Relaxed structures: As2SSeBr2

In As2SSeBr2, a fraction x of the Br atoms was replaced by Cl. Every composition used one cell of 12 atoms with 4 of these sites, and the atoms and the lattice relaxed.

As2SSeBr2 (P21/m), relaxed in PBE+D3(BJ):
{"group": "P2_1/m", "cell": {"a": 8.123, "b": 3.733, "c": 9.678, "beta": 90.98}, "sites": [["As", "2e", 0.1033, 0.75, 0.8753], ["As", "2e", 0.3993, 0.25, 0.36], ["Br", "2e", 0.0189, 0.75, 0.3138], ["Br", "2e", 0.4704, 0.25, 0.8249], ["S", "2e", 0.1617, 0.25, 0.0417], ["Se", "2e", 0.3234, 0.75, 0.5366]]}
